Relaxed structures: TiMoGe2Si2

Films of TiMoGe2Si2 with (110) faces were cut to different thicknesses. Each has the bulk's composition, and bare surfaces. Indices refer to the conventional cell of the ordered crystal (F222). The in-plane lattice was held at the bulk's, and all atoms relaxed.

The (110) surface of TiMoGe2Si2 (F222), 4.2 Å film, relaxed in PBE (GPAW):
12
Lattice="4.8956 0 0 0 8.6624 0 0 0 16.4573" pbc="T T F"
Ge 0.612 3.304 6.626
Ge 3.051 1.71 6.731
Si 3.715 5.319 7.233
Si 1.301 8.406 7.343
Mo 1.285 5.898 7.747
Ti 3.742 7.847 7.727
Mo 0.042 1.567 8.71
Ti 2.481 3.516 8.73
Si 0.027 4.075 9.114
Si 2.509 0.988 9.225
Ge 3.173 6.041 9.727
Ge 0.715 7.635 9.831

The (110) surface of TiMoGe2Si2 (F222), 6.3 Å film, relaxed in PBE (GPAW):
18
Lattice="4.8956 0 0 0 8.6624 0 0 0 18.5584" pbc="T T F"
Ge 0.199 2.134 6.369
Si 2.733 4.516 6.613
Ti 3.938 0.083 7.464
Mo 1.341 6.354 7.539
Ge 2.622 2.252 7.761
Si 0.133 4.199 7.77
Si 1.503 0.063 8.412
Ge 3.787 6.419 8.405
Mo 0.069 2.093 9.279
Ti 2.517 4.34 9.279
Si 3.531 0.063 10.147
Ge 1.247 6.419 10.153
Ge 2.412 2.252 10.797
Si 0.005 4.199 10.789
Mo 3.693 6.354 11.02
Ti 1.096 0.083 11.095
Si 2.301 4.516 11.945
Ge 4.835 2.134 12.189

The (110) surface of TiMoGe2Si2 (F222), 8.4 Å film, relaxed in PBE (GPAW):
24
Lattice="4.8956 0 0 0 8.6624 0 0 0 20.6596" pbc="T T F"
Ge 0.282 2.032 6.403
Si 2.828 4.604 6.607
Ti 3.82 8.658 7.273
Mo 1.375 6.417 7.432
Ge 2.663 2.278 7.705
Si 0.19 4.196 7.69
Si 1.415 0.076 8.42
Ge 3.834 6.438 8.452
Mo 0.101 2.139 9.273
Ti 2.516 4.34 9.297
Si 3.684 8.635 9.926
Ge 1.294 6.492 10.02
Ge 2.55 2.161 10.639
Si 0.161 4.304 10.733
Ti 1.328 0.009 11.362
Mo 3.744 6.47 11.387
Ge 0.01 2.107 12.208
Si 2.429 4.407 12.24
Ge 1.182 6.61 12.954
Si 3.655 8.527 12.969
Mo 2.469 2.086 13.227
Ti 0.025 4.327 13.387
Si 1.017 0.273 14.052
Ge 3.563 6.364 14.256
